Relaxed structures: Ta3Cu2Al3

In Ta3Cu2Al3, every Ta atom was replaced by Ti, Mo or W. Each began in the structure of Ta3Cu2Al3, and the atoms and the lattice relaxed within its symmetry.

Ti3Cu2Al3 (P3m1), spin-polarized, relaxed in PBEsol:
{"group": "P3m1", "cell": {"a": 4.242, "c": 7.878}, "sites": [["Al", "1a", 0, 0, 0.3185], ["Al", "1b", "1/3", "2/3", 0.902], ["Al", "1c", "2/3", "1/3", 0.0926], ["Cu", "1b", "1/3", "2/3", 0.2199], ["Cu", "1c", "2/3", "1/3", 0.7812], ["Ti", "1a", 0, 0, 0.6876], ["Ti", "1b", "1/3", "2/3", 0.5542], ["Ti", "1c", "2/3", "1/3", 0.4439]]}

Mo3Cu2Al3 (P3m1), relaxed in PBEsol:
{"group": "P3m1", "cell": {"a": 4.247, "c": 7.747}, "sites": [["Al", "1a", 0, 0, 0.3146], ["Al", "1b", "1/3", "2/3", 0.9061], ["Al", "1c", "2/3", "1/3", 0.0987], ["Cu", "1b", "1/3", "2/3", 0.2222], ["Cu", "1c", "2/3", "1/3", 0.7873], ["Mo", "1a", 0, 0, 0.6702], ["Mo", "1b", "1/3", "2/3", 0.5594], ["Mo", "1c", "2/3", "1/3", 0.4415]]}

W3Cu2Al3 (P3m1), relaxed in PBEsol:
{"group": "P3m1", "cell": {"a": 4.284, "c": 7.74}, "sites": [["Al", "1a", 0, 0, 0.3147], ["Al", "1b", "1/3", "2/3", 0.9064], ["Al", "1c", "2/3", "1/3", 0.0978], ["Cu", "1b", "1/3", "2/3", 0.2228], ["Cu", "1c", "2/3", "1/3", 0.7871], ["W", "1a", 0, 0, 0.6706], ["W", "1b", "1/3", "2/3", 0.5589], ["W", "1c", "2/3", "1/3", 0.4417]]}

Mo3Cu2Al3 (P3m1), held on the lattice of Ta3Cu2Al3, relaxed in r2SCAN:
{"group": "P3m1", "cell": {"a": 4.374, "c": 7.932}, "sites": [["Al", "1a", 0, 0, 0.3219], ["Al", "1b", "1/3", "2/3", 0.9032], ["Al", "1c", "2/3", "1/3", 0.1009], ["Cu", "1b", "1/3", "2/3", 0.2217], ["Cu", "1c", "2/3", "1/3", 0.7871], ["Mo", "1a", 0, 0, 0.663], ["Mo", "1b", "1/3", "2/3", 0.5582], ["Mo", "1c", "2/3", "1/3", 0.444]]}

Mo3Cu2Al3 (P3m1), held on the lattice of Ta3Cu2Al3, relaxed in PBEsol:
{"group": "P3m1", "cell": {"a": 4.355, "c": 7.894}, "sites": [["Al", "1a", 0, 0, 0.3193], ["Al", "1b", "1/3", "2/3", 0.9034], ["Al", "1c", "2/3", "1/3", 0.1014], ["Cu", "1b", "1/3", "2/3", 0.223], ["Cu", "1c", "2/3", "1/3", 0.7863], ["Mo", "1a", 0, 0, 0.662], ["Mo", "1b", "1/3", "2/3", 0.559], ["Mo", "1c", "2/3", "1/3", 0.4457]]}
